Relaxed structures: NpTe

Films of NpTe with (110) faces were cut to different thicknesses. Each has the bulk's composition, and bare surfaces. The in-plane lattice was held at the bulk's, and all atoms relaxed.

NpTe (Pm-3m), spin-polarized, relaxed in PBEsol:
{"group": "Pm-3m", "cell": {"a": 3.694}, "sites": [["Np", "1a", 0, 0, 0], ["Te", "1b", 0.5, 0.5, 0.5]]}

NpTe (Pm-3m), spin-polarized, relaxed in rVV10:
{"group": "Pm-3m", "cell": {"a": 3.84}, "sites": [["Np", "1a", 0, 0, 0], ["Te", "1b", 0.5, 0.5, 0.5]]}

The (110) surface of NpTe (Pm-3m), 7.8 Å film, spin-polarized, relaxed in PBEsol:
6
Lattice="3.6943 0 0 0 5.2245 0 0 0 18.2246" pbc="T T F"
Te 1.847 0 6.36
Np 0 2.612 6.669
Np 0 0 9.112
Te 1.847 2.612 9.112
Np 0 2.612 11.556
Te 1.847 0 11.865

The (110) surface of NpTe (Pm-3m), 10.4 Å film, spin-polarized, relaxed in PBEsol:
8
Lattice="3.6943 0 0 0 5.2245 0 0 0 20.8368" pbc="T T F"
Te 1.847 0 6.319
Np 0 2.612 6.73
Np 0 0 8.973
Te 1.847 2.612 9.213
Te 1.847 0 11.624
Np 0 2.612 11.864
Np 0 0 14.107
Te 1.847 2.612 14.518

The (110) surface of NpTe (Pm-3m), 13.1 Å film, spin-polarized, relaxed in PBEsol:
10
Lattice="3.6943 0 0 0 5.2245 0 0 0 23.4491" pbc="T T F"
Te 1.847 0 6.326
Np 0 2.612 6.714
Np 0 0 9.008
Te 1.847 2.612 9.173
Te 1.847 0 11.725
Np 0 2.612 11.725
Te 1.847 2.612 14.276
Np 0 0 14.441
Np 0 2.612 16.735
Te 1.847 0 17.123

The (110) surface of NpTe (Pm-3m), 15.7 Å film, spin-polarized, relaxed in PBEsol:
12
Lattice="3.6943 0 0 0 5.2245 0 0 0 26.0614" pbc="T T F"
Te 1.847 0 6.325
Np 0 2.612 6.722
Np 0 0 9
Te 1.847 2.612 9.188
Te 1.847 0 11.681
Np 0 2.612 11.767
Np 0 0 14.294
Te 1.847 2.612 14.38
Te 1.847 0 16.874
Np 0 2.612 17.061
Np 0 0 19.339
Te 1.847 2.612 19.736
